Crystal record: MnZnOS (P3m1)

The starting structure is that of ZnO (P6_3mc), with half of the O replaced by S and half of the Zn replaced by Mn in one ordered arrangement.

We optimised the atoms and lattice with plane-wave PBE in VASP, keeping the symmetry. We then ran the hybrid HSE03 (VASP) and PBE+U (GPAW; U = 3.9 eV on Mn 3d) on the result. For comparison we relaxed it with the machine-learned potential SevenNet-l3i5.

Computing times, on virtual CPUs of a shared server
Method | k-points | One run
PBE (VASP) | 9×9×5 | not given
PBE+U (GPAW) | 9×9×5 | 89 s on 2 CPUs
HSE03 (VASP) | 5×5×3 | not given
SevenNet-l3i5 | n/a | under 1 s on 1 CPU
One run is the wall time to compute the 4-atom cell from scratch, at fixed geometry with those k-points, plus any analysis of its bands, orbitals and charges, which differs between methods.

The formation energy's elemental references include antiferromagnetic fcc Mn and the S8 molecule. The spins were started parallel, and another order may lie lower.

Property | Method and value
Band gap (eV) | PBE gives 0.12, HSE03 gives 1.50, PBE+U gives 0.63
Formation energy (eV/atom) | PBE gives −0.971
Spin moment per atom (μB) | PBE gives 1.25, HSE03 gives 1.25, PBE+U gives 1.25
Volume per atom (Å³) | PBE gives 16.76, SevenNet-l3i5 gives 17.03
Bulk modulus (GPa) | PBE gives 84, SevenNet-l3i5 gives 76
Harmonic-mean electron mass (m_e) | PBE+U gives 0.158
Harmonic-mean hole mass (m_e) | PBE+U gives 0.38
Shear modulus (GPa) | PBE gives 27, SevenNet-l3i5 gives 18
Debye temperature from elasticity (K) | PBE gives 334, SevenNet-l3i5 gives 276

The PBE gap is so narrow that the bands may be crossed or inverted. In GPAW, PBE gives a band gap of 0.00 eV. TASK in the program GPAW has no result, as it didn't converge within the allowed steps.

At 0 K, PBE finds no imaginary vibration at the zone centre.

The crystal is trigonal, P3m1 (No. 156), with a = 3.648 Å, c = 5.817 Å. Its sites are O 1b (1/3, 2/3, 0.882); S 1a (0, 0, 0.382); Mn 1a (0, 0, 0.960); Zn 1b (1/3, 2/3, 0.537). Mn has 3 O at 2.15 and 1 S at 2.46 Å; Zn has 1 O at 2.00 and 3 S at 2.29 Å.